Hexagonal Gd3Co11Si4 from first principles

The starting structure is that of Dy3Co11B4 (P6/mmm), with Dy replaced by Gd, and B replaced by Si.

VASP relaxed the atoms and the lattice in PBE+U, with PBE PAW potentials (Si, Co, Gd), a 520 eV cutoff, Gaussian smearing of 0.1 eV, U = 6 eV on Gd f and 6×6×3 k-points along the computed cell's own vectors. The spins are collinear and spin–orbit coupling is left out, so no moment has an orbital part. An atom's moment is the part within a sphere round it, so the atoms' moments needn't add up to the cell's. In a test, such moments on V to Ni lay typically 0.2 to 0.4 μB from measured ordered moments. In a test, a search of spin orders like the one below ended with antiparallel spins for three in four known antiferromagnets, and with parallel ones for seven in eight ferromagnets.

Computing times, on virtual CPUs of a shared Intel Xeon server
Method | k-points | Work | Runs | Total CPU time
PBE+U (VASP) | 6×6×3 | 1 cell of 18 atoms, relaxed | 4 | 27 h
A total includes any relaxation, mostly from another method's geometry, and further runs for band edges, spin states, other properties or references, whose cells and meshes can differ.

The PBE+U formation energy is against the pure elements, each relaxed by the same method, and has no fitted corrections. In a test on known compounds, such values lay typically 0.05 eV per atom from measured enthalpies, and over 0.18 in one case of ten. It doesn't show whether the crystal is stable against other compounds.

The crystal is hexagonal (P6/mmm). Its 18-atom cell in POSCAR format:
Gd3Co11Si4
1.0
5.1488 0 0
-2.5744 4.459 0
0 0 10.9173
Si Co Gd
4 11 3
Direct
0.6667 0.3333 0.6612
0.3333 0.6667 0.6612
0.3333 0.6667 0.3388
0.6667 0.3333 0.3388
0.5 0 0.5
0.5 0.5 0.5
0 0.5 0.1728
0.5 0 0.1728
0.5 0.5 0.1728
0 0.5 0.8272
0.5 0 0.8272
0.5 0.5 0.8272
0.6667 0.3333 0
0.3333 0.6667 0
0 0.5 0.5
0 0 0.6636
0 0 0.3364
0 0 0

Spin moments in μB, in the same order of atoms:
PBE+U: 0.01 0.01 0.01 0.01 0.04 0.04 −0.98 −0.98 −0.98 −0.98 −0.98 −0.98 −1.59 −1.59 0.04 6.95 6.95 7.03

Net spin moment of the 18-atom cell: PBE+U gives 13.61 μB
Formation energy: PBE+U gives −0.444 eV/atom
Volume: PBE+U gives 13.92 Å³ per atom

In PBE+U the state given has antiparallel spins that don't cancel, and no gap or one of under 0.1 eV. Its spins started with sizes of 2.5 μB on Co and 7 μB on Gd. The crystal was first relaxed from a start with the spin of Gd opposed to those of the 3d metals, and one other pattern of signs was then tried at that geometry. The first state is the one given. The other had antiparallel spins that don't cancel, with a net moment of 27.87 μB for this cell, and lay 22 meV per atom of Co or Gd above it. An order that wasn't tried may lie lower. The relaxation kept the symmetry of the atoms and their starting spins. Any distortions of under 0.02 Å were then averaged out.